Computed properties of Hf4Sn2SiGeO16 (Pmmm)

This crystal was derived from Hf2SnSiO8 (Immm; itself made from SnO2 by substitution) by replacing 50% of the Si by Ge in an ordered pattern.

PBE: plane-wave DFT (VASP), gave the structure
PBE0@PBE: hybrid DFT (GPAW), at the PBE geometry
SevenNet-0+D3(BJ): machine-learned potential, relaxed for itself

Computing times, on virtual CPUs of a shared server
Method | k-points | One run
PBE (VASP) | 3×3×3 | not given
SCAN (VASP) | 3×3×3 | not given
PBE0@PBE (GPAW) | 2×2×2 | 4.1 min on 8 CPUs
SevenNet-0+D3(BJ) | n/a | 1.1 s on 1 CPU
One run is the wall time to compute the 24-atom cell from scratch, at fixed geometry with those k-points, plus any analysis of its bands, orbitals and charges, which differs between methods.

The crystal is orthorhombic (Pmmm). Its primitive cell in POSCAR format:
Hf4Sn2SiGeO16
1.0
-6.253 0 0
0 -6.7172 0
0 0 6.6935
O Ge Si Sn Hf
16 1 1 2 4
Direct
0 0 0.1974
0.5 0.5 0.698
0 0 0.8026
0.5 0.5 0.302
0.7178 0.1841 0.5
0.2312 0.6894 0
0.7178 0.8159 0.5
0.2312 0.3106 0
0.5 0 0.2101
0 0.5 0.7028
0 0.5 0.2972
0.5 0 0.7899
0.7688 0.6894 0
0.2822 0.1841 0.5
0.7688 0.3106 0
0.2822 0.8159 0.5
0 0.5 0
0.5 0 0.5
0 0 0.5
0.5 0.5 0
0.2527 0 0
0.7485 0.5 0.5
0.7473 0 0
0.2515 0.5 0.5

At 0 K, PBE finds no imaginary vibration at the zone centre. Its PBE energy of mixing from Hf2SnSiO8 and Hf2SnGeO8 in the Immm structure is +3 meV/atom.

Band gap (eV): PBE gives 1.91, PBE0@PBE gives 4.41
Formation energy (eV/atom): PBE gives −2.644, SevenNet-0+D3(BJ) gives −2.768
Volume per atom (Å³): PBE gives 11.71, SevenNet-0+D3(BJ) gives 11.51
Bulk modulus (GPa): PBE gives 201, SevenNet-0+D3(BJ) gives 211
Harmonic-mean electron mass (m_e): PBE gives 0.348
Harmonic-mean hole mass (m_e): PBE gives 1.74

In PBE the gap is direct in this ordered cell; the valence edge is mainly O p.